CuBiTeSe (Pmc21)

CuBiTeSe was modelled from CuBiSSe (Pmc21; itself made from SnS by substitution) by replacing S by Te.

Method
The geometry is from PBE (VASP, 520 eV cutoff) under symmetry constraints. Values from the machine-learned potential MACE-MPA-0 follow a separate relaxation.

Computing times, on virtual CPUs of a shared server
Method | k-points | One run
PBE (VASP) | 9×9×3 | 6.5 min on 2 CPUs
revTPSS (VASP) | 9×9×3 | 7.7 min on 6 CPUs
MACE-MPA-0 | n/a | under 1 s on 1 CPU
One run is the wall time to compute the 8-atom cell from scratch, at fixed geometry with those k-points, plus any analysis of its bands, orbitals and charges, which differs between methods.

The density of states is a broadened average over interpolated bands, and can be 20% or more from the value at the Fermi level itself.

Structure
The crystal is orthorhombic (Pmc21). Its primitive cell in fractional coordinates:
a, b, c = 4.25, 4.36, 12.648 Å; α, β, γ = 90°, 90°, 90°
Te 0.5 0.7434 0.6994
Te 0.5 0.2566 0.1994
Cu 0.5 0.728 0.3255
Cu 0.5 0.272 0.8255
Se 0 0.853 0.4076
Se 0 0.147 0.9076
Bi 0 0.4362 0.5675
Bi 0 0.5638 0.0675

Stability
At 0 K, MACE-MPA-0 finds no imaginary vibration in a supercell of 32 atoms.

Properties
Method | Formation energy (eV/atom) | Volume per atom (Å³) | Bulk modulus (GPa) | Density of states within 0.4 eV of E_F (states/eV per atom)
PBE | −0.152 | 29.30 | n/a | 0.19
MACE-MPA-0 | −0.193 | 28.81 | 30 | n/a

It has no band gap in PBE. Local-orbital LDA in the program SIESTA disagrees on the volume per atom, giving 26.60 Å³.